Relaxed structures: Ti2CoGa

In Ti2CoGa, every Ga atom was replaced by Al, Si or In. Each began in the structure of Ti2CoGa, and the atoms and the lattice relaxed within its symmetry.

Ti2CoGa (F-43m), spin-polarized, relaxed in LDA (our DFT code):
{"group": "F-43m", "cell": {"a": 5.954}, "sites": [["Co", "4b", 0, 0, 0.5], ["Ga", "4d", 0.25, 0.25, 0.75], ["Ti", "4a", 0, 0, 0], ["Ti", "4c", 0.25, 0.25, 0.25]]}

Ti2CoAl (F-43m), spin-polarized, relaxed in r2SCAN (our DFT code) (doubtful):
{"group": "F-43m", "cell": {"a": 6.126}, "sites": [["Al", "4d", 0.25, 0.25, 0.75], ["Co", "4b", 0, 0, 0.5], ["Ti", "4a", 0, 0, 0], ["Ti", "4c", 0.25, 0.25, 0.25]]}

Ti2CoAl (F-43m), spin-polarized, relaxed in LDA (our DFT code):
{"group": "F-43m", "cell": {"a": 5.99}, "sites": [["Al", "4d", 0.25, 0.25, 0.75], ["Co", "4b", 0, 0, 0.5], ["Ti", "4a", 0, 0, 0], ["Ti", "4c", 0.25, 0.25, 0.25]]}

Ti2CoSi (F-43m), spin-polarized, relaxed in r2SCAN (our DFT code):
{"group": "F-43m", "cell": {"a": 5.987}, "sites": [["Co", "4b", 0, 0, 0.5], ["Si", "4d", 0.25, 0.25, 0.75], ["Ti", "4a", 0, 0, 0], ["Ti", "4c", 0.25, 0.25, 0.25]]}

Ti2CoSi (F-43m), spin-polarized, relaxed in PBEsol (VASP):
{"group": "F-43m", "cell": {"a": 5.945}, "sites": [["Co", "4b", 0, 0, 0.5], ["Si", "4d", 0.25, 0.25, 0.75], ["Ti", "4a", 0, 0, 0], ["Ti", "4c", 0.25, 0.25, 0.25]]}

Ti2CoSi (F-43m), spin-polarized, relaxed in LDA (our DFT code):
{"group": "F-43m", "cell": {"a": 5.884}, "sites": [["Co", "4b", 0, 0, 0.5], ["Si", "4d", 0.25, 0.25, 0.75], ["Ti", "4a", 0, 0, 0], ["Ti", "4c", 0.25, 0.25, 0.25]]}

Ti2CoIn (F-43m), spin-polarized, relaxed in r2SCAN (our DFT code) (doubtful):
{"group": "F-43m", "cell": {"a": 6.346}, "sites": [["Co", "4b", 0, 0, 0.5], ["In", "4d", 0.25, 0.25, 0.75], ["Ti", "4a", 0, 0, 0], ["Ti", "4c", 0.25, 0.25, 0.25]]}

Ti2CoIn (F-43m), spin-polarized, relaxed in PBEsol (VASP):
{"group": "F-43m", "cell": {"a": 6.255}, "sites": [["Co", "4b", 0, 0, 0.5], ["In", "4d", 0.25, 0.25, 0.75], ["Ti", "4a", 0, 0, 0], ["Ti", "4c", 0.25, 0.25, 0.25]]}

Ti2CoIn (F-43m), spin-polarized, relaxed in LDA (our DFT code):
{"group": "F-43m", "cell": {"a": 6.182}, "sites": [["Co", "4b", 0, 0, 0.5], ["In", "4d", 0.25, 0.25, 0.75], ["Ti", "4a", 0, 0, 0], ["Ti", "4c", 0.25, 0.25, 0.25]]}

Ti2CoSi (F-43m), held on the lattice of Ti2CoGa, spin-polarized, relaxed in r2SCAN (our DFT code):
{"group": "F-43m", "cell": {"a": 6.092}, "sites": [["Co", "4b", 0, 0, 0.5], ["Si", "4d", 0.25, 0.25, 0.75], ["Ti", "4a", 0, 0, 0], ["Ti", "4c", 0.25, 0.25, 0.25]]}

Ti2CoSi (F-43m), held on the lattice of Ti2CoGa, spin-polarized, relaxed in PBEsol (VASP):
{"group": "F-43m", "cell": {"a": 6.024}, "sites": [["Co", "4b", 0, 0, 0.5], ["Si", "4d", 0.25, 0.25, 0.75], ["Ti", "4a", 0, 0, 0], ["Ti", "4c", 0.25, 0.25, 0.25]]}

Ti2CoSi (F-43m), held on the lattice of Ti2CoGa, spin-polarized, relaxed in LDA (our DFT code):
{"group": "F-43m", "cell": {"a": 5.955}, "sites": [["Co", "4b", 0, 0, 0.5], ["Si", "4d", 0.25, 0.25, 0.75], ["Ti", "4a", 0, 0, 0], ["Ti", "4c", 0.25, 0.25, 0.25]]}
